Relaxed structures: MoTe2

The amount of Sb in MoTe2 was varied, by putting it in place of one Te atom in cells of 24 and 6 atoms. In each cell the atoms and the lattice relaxed.

Sb substituting for Te in MoTe2 (P63/mmc), 6.25% Sb, relaxed in r2SCAN+rVV10 (VASP):
{"group": "P3m1", "cell": {"a": 7.118, "c": 13.852}, "sites": [["Mo", "1a", 0, 0, 0.7461], ["Mo", "1c", "2/3", "1/3", 0.2551], ["Mo", "3d", 0.0005, 0.5002, 0.7454], ["Mo", "3d", 0.1671, 0.3341, 0.2542], ["Sb", "1a", 0, 0, 0.3842], ["Te", "1a", 0, 0, 0.1261], ["Te", "1c", "2/3", "1/3", 0.6172], ["Te", "1c", "2/3", "1/3", 0.8748], ["Te", "3d", 0.0008, 0.5004, 0.3822], ["Te", "3d", 0.1658, 0.3316, 0.6169], ["Te", "3d", 0.1669, 0.3338, 0.8753], ["Te", "3d", 0.5006, 0.0013, 0.1248]]}

Sb substituting for Te in MoTe2 (P63/mmc), 6.25% Sb, relaxed in rev-vdW-DF2 (VASP):
{"group": "P3m1", "cell": {"a": 7.093, "c": 13.729}, "sites": [["Mo", "1a", 0, 0, 0.747], ["Mo", "1c", "2/3", "1/3", 0.2541], ["Mo", "3d", 0.0005, 0.5002, 0.7462], ["Mo", "3d", 0.1669, 0.3337, 0.2533], ["Sb", "1a", 0, 0, 0.3867], ["Te", "1a", 0, 0, 0.1226], ["Te", "1c", "2/3", "1/3", 0.6154], ["Te", "1c", "2/3", "1/3", 0.8782], ["Te", "3d", 0.0008, 0.5004, 0.3839], ["Te", "3d", 0.1658, 0.3316, 0.615], ["Te", "3d", 0.1669, 0.3337, 0.8787], ["Te", "3d", 0.5005, 0.001, 0.1215]]}

Sb substituting for Te in MoTe2 (P63/mmc), 25% Sb, relaxed in r2SCAN+rVV10 (VASP):
6
Lattice="3.5007 0 0 -1.7504 3.0317 0 0 0 14.0126" pbc="T T T"
Te 0 2.021 1.737
Mo 1.75 1.011 3.552
Sb 0 2.021 5.46
Te 1.75 1.011 8.617
Mo 0 2.021 10.428
Te 1.75 1.011 12.244

Sb substituting for Te in MoTe2 (P63/mmc), 25% Sb, relaxed in rev-vdW-DF2 (VASP):
6
Lattice="3.4888 0 0 -1.7444 3.0214 0 0 0 13.9155" pbc="T T T"
Te 0 2.014 1.685
Mo 1.744 1.007 3.515
Sb 0 2.014 5.446
Te 1.744 1.007 8.533
Mo 0 2.014 10.366
Te 1.744 1.007 12.201
